Relaxed structures: Ca6Zn5Sn

One point defect at a time was put into Ca6Zn5Sn: Ca vacancy (next to 6 Ca, 2 Sn and 6 Zn); Zn vacancy (site 2 of 3); C interstitial. The perfect cell has 24 atoms. Its lattice was held, and the atoms relaxed.

Ca6Zn5Sn (Immm), relaxed in r2SCAN+D3(BJ)-ATM:
{"group": "Immm", "cell": {"a": 5.155, "b": 7.369, "c": 15.509}, "sites": [["Ca", "4g", 0, 0.2418, 0], ["Ca", "8l", 0, 0.2539, 0.3309], ["Sn", "2c", 0, 0, 0.5], ["Zn", "2b", 0, 0.5, 0.5], ["Zn", "4i", 0, 0, 0.1656], ["Zn", "4j", 0, 0.5, 0.1665]]}

A neutral Ca vacancy (next to 6 Ca, 2 Sn and 6 Zn) in Ca6Zn5Sn (Immm), 24-atom cell, relaxed in r2SCAN:
23
Lattice="-2.5949 -3.7107 7.81 2.5949 3.7107 7.81 -5.1898 7.4215 0" pbc="T T T"
Zn 0.059 0.278 2.202
Ca -2.622 5.615 2.435
Ca -2.65 1.705 2.772
Ca -5.143 5.674 4.996
Zn -2.448 7.292 5.04
Zn -2.722 3.815 5.073
Ca 0.017 1.846 5.21
Zn -2.644 -0.652 5.963
Sn -4.898 -0.276 7.81
Sn -0.376 -0.222 7.81
Ca -2.547 2.048 7.81
Zn -6.188 4.359 7.81
Zn 1.165 4.402 7.81
Ca -2.66 5.57 7.81
Ca -2.683 9.105 7.81
Zn -2.644 -0.652 9.657
Ca 0.017 1.846 10.41
Zn -2.722 3.815 10.547
Ca -5.143 5.674 10.624
Zn -2.448 7.292 10.58
Ca -2.65 1.705 12.848
Ca -2.622 5.615 13.185
Zn 0.059 0.278 13.418

A neutral Ca vacancy (next to 6 Ca, 2 Sn and 6 Zn) in Ca6Zn5Sn (Immm), 24-atom cell, relaxed in PBEsol:
23
Lattice="-2.5616 -3.6781 7.711 2.5616 3.6781 7.711 -5.1232 7.3562 0" pbc="T T T"
Zn 0.055 0.306 2.097
Ca -2.578 5.566 2.385
Ca -2.603 1.682 2.775
Ca -5.081 5.623 4.922
Zn -2.679 3.786 5.008
Zn -2.417 7.229 5.009
Ca 0.016 1.84 5.171
Zn -2.613 -0.483 5.732
Sn -4.782 -0.329 7.711
Sn -0.398 -0.268 7.711
Ca -2.498 2.049 7.711
Zn -5.972 4.231 7.711
Zn 0.886 4.19 7.711
Ca -2.593 5.5 7.711
Ca -2.635 8.993 7.711
Zn -2.613 -0.483 9.69
Ca 0.016 1.84 10.251
Zn -2.679 3.786 10.414
Zn -2.417 7.229 10.413
Ca -5.081 5.623 10.5
Ca -2.603 1.682 12.647
Ca -2.578 5.566 13.037
Zn 0.055 0.306 13.325

A neutral Ca vacancy (next to 6 Ca, 2 Sn and 6 Zn) in Ca6Zn5Sn (Immm), 24-atom cell, relaxed in r2SCAN+D3(BJ)-ATM:
23
Lattice="-2.5773 -3.6847 7.7546 2.5773 3.6847 7.7546 -5.1545 7.3693 0" pbc="T T T"
Zn 0.062 0.293 2.143
Ca -2.6 5.572 2.402
Ca -2.624 1.682 2.783
Zn -2.707 3.794 5.038
Ca -5.112 5.637 4.95
Zn -2.428 7.237 5.011
Ca 0.017 1.838 5.194
Zn -2.631 -0.538 5.811
Sn -4.83 -0.311 7.755
Sn -0.402 -0.252 7.755
Ca -2.523 2.053 7.755
Zn -6.058 4.268 7.755
Zn 1.02 4.274 7.755
Ca -2.629 5.522 7.755
Ca -2.658 9.016 7.755
Zn -2.631 -0.538 9.698
Ca 0.017 1.838 10.315
Zn -2.707 3.794 10.471
Zn -2.428 7.237 10.498
Ca -5.112 5.637 10.559
Ca -2.624 1.682 12.727
Ca -2.6 5.572 13.107
Zn 0.062 0.293 13.366

A neutral Zn vacancy (site 2 of 3) in Ca6Zn5Sn (Immm), 24-atom cell, relaxed in r2SCAN:
23
Lattice="-2.5949 -3.7107 7.81 2.5949 3.7107 7.81 -5.1898 7.4215 0" pbc="T T T"
Sn -2.595 3.711 0.032
Zn 0 0 2.609
Ca -2.595 1.809 2.642
Ca -2.595 5.613 2.642
Ca 0.006 1.921 5.145
Ca -5.196 5.501 5.145
Zn -2.516 0 5.244
Zn -2.595 3.711 5.184
Zn -2.674 7.422 5.244
Sn 0 0 7.708
Zn -5.245 3.722 7.748
Zn 0.056 3.699 7.748
Ca -2.599 -1.912 7.83
Ca -2.596 1.922 7.817
Ca -2.594 5.499 7.817
Ca -2.591 9.333 7.83
Zn -2.659 -0.027 10.433
Ca 0.011 1.833 10.437
Ca -5.201 5.589 10.437
Zn -2.531 7.448 10.433
Ca -2.586 1.827 13.008
Ca -2.604 5.594 13.008
Zn 0 0 13.098

A neutral Zn vacancy (site 2 of 3) in Ca6Zn5Sn (Immm), 24-atom cell, relaxed in PBEsol:
23
Lattice="-2.5616 -3.6781 7.711 2.5616 3.6781 7.711 -5.1232 7.3562 0" pbc="T T T"
Sn -2.562 3.678 0.018
Zn 0 0 2.572
Ca -2.563 1.796 2.61
Ca -2.56 5.56 2.61
Ca 0.005 1.9 5.081
Zn -2.562 3.678 5.139
Ca -5.128 5.457 5.081
Zn -2.491 0.003 5.208
Zn -2.632 7.354 5.208
Sn 0 0 7.631
Zn -5.175 3.685 7.64
Zn 0.052 3.671 7.64
Ca -2.566 -1.902 7.726
Ca -2.563 1.911 7.727
Ca -2.56 5.445 7.727
Ca -2.557 9.258 7.726
Zn -2.605 -0.044 10.277
Ca 0.005 1.832 10.31
Ca -5.128 5.524 10.31
Zn -2.518 7.401 10.277
Ca -2.556 1.811 12.83
Ca -2.568 5.545 12.83
Zn 0 0 12.911

A neutral Zn vacancy (site 2 of 3) in Ca6Zn5Sn (Immm), 24-atom cell, relaxed in r2SCAN+D3(BJ)-ATM:
23
Lattice="-2.5773 -3.6847 7.7546 2.5773 3.6847 7.7546 -5.1545 7.3693 0" pbc="T T T"
Sn -2.577 3.685 0.037
Zn 0 0 2.594
Ca -2.586 1.785 2.626
Ca -2.569 5.585 2.626
Ca 0.006 1.913 5.103
Zn -2.577 3.685 5.145
Ca -5.161 5.457 5.103
Zn -2.491 -0.001 5.218
Zn -2.663 7.37 5.218
Sn 0 0 7.647
Zn -5.213 3.695 7.686
Zn 0.058 3.674 7.686
Ca -2.581 -1.901 7.777
Ca -2.578 1.917 7.768
Ca -2.577 5.452 7.768
Ca -2.573 9.27 7.777
Zn -2.648 -0.031 10.351
Ca 0.004 1.821 10.364
Ca -5.159 5.548 10.364
Zn -2.506 7.4 10.351
Ca -2.568 1.82 12.908
Ca -2.586 5.549 12.908
Zn 0 0 13.011

A neutral C interstitial in Ca6Zn5Sn (Immm), 24-atom cell, relaxed in r2SCAN:
25
Lattice="-2.5949 -3.7107 7.81 2.5949 3.7107 7.81 -5.1898 7.4215 0" pbc="T T T"
Zn -0.028 0.029 2.527
Ca -2.586 1.798 2.642
Ca -2.593 5.559 2.726
Zn -2.652 0.031 5.24
Ca 0.013 1.831 5.231
C -2.592 5.516 5.22
Ca -5.113 5.561 5.229
Zn -2.548 7.467 5.229
Zn -2.603 3.589 5.277
Ca -2.586 -1.948 7.778
Ca -2.576 5.518 7.752
Sn -5.122 0.003 7.869
Ca -2.583 1.922 7.895
Zn 0.071 3.642 7.947
Zn -5.237 3.658 7.915
Ca -2.58 9.297 7.865
Sn -0.03 0.012 7.972
Zn -2.511 -0.076 10.361
Zn -2.551 3.752 10.419
Zn -2.675 7.357 10.415
Ca -5.185 5.491 10.483
Ca 0.01 1.893 10.564
Ca -2.66 1.793 13.021
Ca -2.604 5.579 13.036
Zn -5.172 7.356 13.075

A neutral C interstitial in Ca6Zn5Sn (Immm), 24-atom cell, relaxed in PBEsol:
25
Lattice="-2.5616 -3.6781 7.711 2.5616 3.6781 7.711 -5.1232 7.3562 0" pbc="T T T"
Zn -0.023 0.028 2.51
Ca -2.554 1.773 2.614
Ca -2.557 5.515 2.693
Zn -2.6 0.043 5.201
Ca 0.015 1.822 5.157
Zn -2.566 3.541 5.202
Ca -5.053 5.506 5.155
C -2.557 5.468 5.159
Zn -2.524 7.418 5.186
Ca -2.554 -1.937 7.681
Ca -2.546 5.463 7.66
Sn -5.063 -0.002 7.775
Ca -2.552 1.908 7.796
Zn -5.164 3.631 7.81
Zn 0.061 3.612 7.833
Ca -2.548 9.222 7.769
Sn -0.03 0.011 7.851
Zn -2.495 -0.074 10.217
Zn -2.526 3.714 10.285
Ca -5.118 5.45 10.35
Zn -2.624 7.294 10.266
Ca 0.007 1.872 10.429
Ca -2.62 1.778 12.853
Ca -2.568 5.529 12.868
Zn -5.106 7.28 12.911

A neutral C interstitial in Ca6Zn5Sn (Immm), 24-atom cell, relaxed in r2SCAN+D3(BJ)-ATM:
25
Lattice="-2.5773 -3.6847 7.7546 2.5773 3.6847 7.7546 -5.1545 7.3693 0" pbc="T T T"
Zn -0.028 0.032 2.505
Ca -2.568 1.786 2.623
Ca -2.577 5.519 2.702
Zn -2.642 0.047 5.21
Ca 0.012 1.816 5.193
Zn -2.585 3.551 5.242
Ca -5.086 5.523 5.188
C -2.575 5.474 5.183
Zn -2.526 7.422 5.199
Ca -2.566 -1.937 7.715
Ca -2.558 5.474 7.705
Sn -5.086 0.001 7.806
Ca -2.564 1.913 7.845
Ca -2.561 9.234 7.81
Sn -0.027 0.01 7.92
Zn -5.202 3.635 7.857
Zn 0.072 3.618 7.89
Zn -2.491 -0.08 10.282
Zn -2.664 7.304 10.335
Zn -2.533 3.728 10.353
Ca -5.151 5.447 10.412
Ca 0.01 1.884 10.496
Ca -2.635 1.775 12.923
Ca -2.587 5.548 12.94
Zn -5.139 7.295 12.978
